Relaxed structures: NaGeP

In NaGeP, every P atom was replaced by As or Sb. Each began in the structure of NaGeP, and the atoms and the lattice relaxed within its symmetry.

NaGeP (R3m), relaxed in N12 (VASP):
{"group": "R3m", "cell": {"a": 3.592, "c": 17.061}, "sites": [["Ge", "3a", 0, 0, 0.1936], ["Na", "3a", 0, 0, 0.001], ["P", "3a", 0, 0, 0.7917]]}

NaGeP (R3m), relaxed in optB88-vdW (Quantum ESPRESSO):
{"group": "R3m", "cell": {"a": 3.663, "c": 17.023}, "sites": [["Ge", "3a", 0, 0, 0.8049], ["Na", "3a", 0, 0, 0.0006], ["P", "3a", 0, 0, 0.2081]]}

NaGeP (R3m), relaxed in SCAN (VASP):
{"group": "R3m", "cell": {"a": 3.627, "c": 16.904}, "sites": [["Ge", "3a", 0, 0, 0.1945], ["Na", "3a", 0, 0, 0.9999], ["P", "3a", 0, 0, 0.7919]]}

NaGeP (R3m), relaxed in vdW-DF (SIESTA):
{"group": "R3m", "cell": {"a": 3.77, "c": 17.181}, "sites": [["Ge", "3a", 0, 0, 0.8047], ["Na", "3a", 0, 0, 0.9997], ["P", "3a", 0, 0, 0.2093]]}

NaGeAs (R3m), relaxed in PBEsol (VASP):
{"group": "R3m", "cell": {"a": 3.756, "c": 17.211}, "sites": [["As", "3a", 0, 0, 0.7916], ["Ge", "3a", 0, 0, 0.1976], ["Na", "3a", 0, 0, 0.9972]]}

NaGeAs (R3m), relaxed in N12 (VASP):
{"group": "R3m", "cell": {"a": 3.743, "c": 17.229}, "sites": [["As", "3a", 0, 0, 0.2083], ["Ge", "3a", 0, 0, 0.8031], ["Na", "3a", 0, 0, 0.0022]]}

NaGeAs (R3m), relaxed in optB88-vdW (Quantum ESPRESSO):
{"group": "R3m", "cell": {"a": 3.801, "c": 17.05}, "sites": [["As", "3a", 0, 0, 0.7912], ["Ge", "3a", 0, 0, 0.1979], ["Na", "3a", 0, 0, 0.9974]]}

NaGeAs (R3m), relaxed in SCAN (VASP):
{"group": "R3m", "cell": {"a": 3.765, "c": 17.055}, "sites": [["As", "3a", 0, 0, 0.2087], ["Ge", "3a", 0, 0, 0.8026], ["Na", "3a", 0, 0, 0.0023]]}

NaGeAs (R3m), relaxed in vdW-DF (SIESTA):
{"group": "R3m", "cell": {"a": 3.952, "c": 17.235}, "sites": [["As", "3a", 0, 0, 0.79], ["Ge", "3a", 0, 0, 0.1985], ["Na", "3a", 0, 0, 0.9979]]}

NaGeSb (R3m), relaxed in PBEsol (VASP):
{"group": "R3m", "cell": {"a": 4.025, "c": 17.639}, "sites": [["Ge", "3a", 0, 0, 0.203], ["Na", "3a", 0, 0, 0.9913], ["Sb", "3a", 0, 0, 0.7921]]}

NaGeSb (R3m), relaxed in N12 (VASP):
{"group": "R3m", "cell": {"a": 4.017, "c": 17.667}, "sites": [["Ge", "3a", 0, 0, 0.2026], ["Na", "3a", 0, 0, 0.9915], ["Sb", "3a", 0, 0, 0.7923]]}

NaGeSb (R3m), relaxed in SCAN (VASP):
{"group": "R3m", "cell": {"a": 4.041, "c": 17.487}, "sites": [["Ge", "3a", 0, 0, 0.2027], ["Na", "3a", 0, 0, 0.9917], ["Sb", "3a", 0, 0, 0.792]]}

NaGeSb (R3m), relaxed in vdW-DF (SIESTA):
{"group": "R3m", "cell": {"a": 4.239, "c": 17.568}, "sites": [["Ge", "3a", 0, 0, 0.7964], ["Na", "3a", 0, 0, 0.0076], ["Sb", "3a", 0, 0, 0.2096]]}

NaGeAs (R3m), held on the lattice of NaGeP, relaxed in r2SCAN (VASP):
{"group": "R3m", "cell": {"a": 3.633, "c": 16.954}, "sites": [["As", "3a", 0, 0, 0.2093], ["Ge", "3a", 0, 0, 0.8015], ["Na", "3a", 0, 0, 0.0028]]}

NaGeAs (R3m), held on the lattice of NaGeP, relaxed in PBEsol (VASP):
{"group": "R3m", "cell": {"a": 3.609, "c": 17.104}, "sites": [["As", "3a", 0, 0, 0.2094], ["Ge", "3a", 0, 0, 0.8012], ["Na", "3a", 0, 0, 0.003]]}

NaGeAs (R3m), held on the lattice of NaGeP, relaxed in N12 (VASP):
{"group": "R3m", "cell": {"a": 3.592, "c": 17.064}, "sites": [["As", "3a", 0, 0, 0.2094], ["Ge", "3a", 0, 0, 0.8016], ["Na", "3a", 0, 0, 0.0026]]}

NaGeAs (R3m), held on the lattice of NaGeP, relaxed in SCAN (VASP):
{"group": "R3m", "cell": {"a": 3.626, "c": 16.935}, "sites": [["As", "3a", 0, 0, 0.7907], ["Ge", "3a", 0, 0, 0.1987], ["Na", "3a", 0, 0, 0.9969]]}

NaGeAs (R3m), held on the lattice of NaGeP, relaxed in vdW-DF (SIESTA):
{"group": "R3m", "cell": {"a": 3.77, "c": 17.181}, "sites": [["As", "3a", 0, 0, 0.7893], ["Ge", "3a", 0, 0, 0.1996], ["Na", "3a", 0, 0, 0.9976]]}
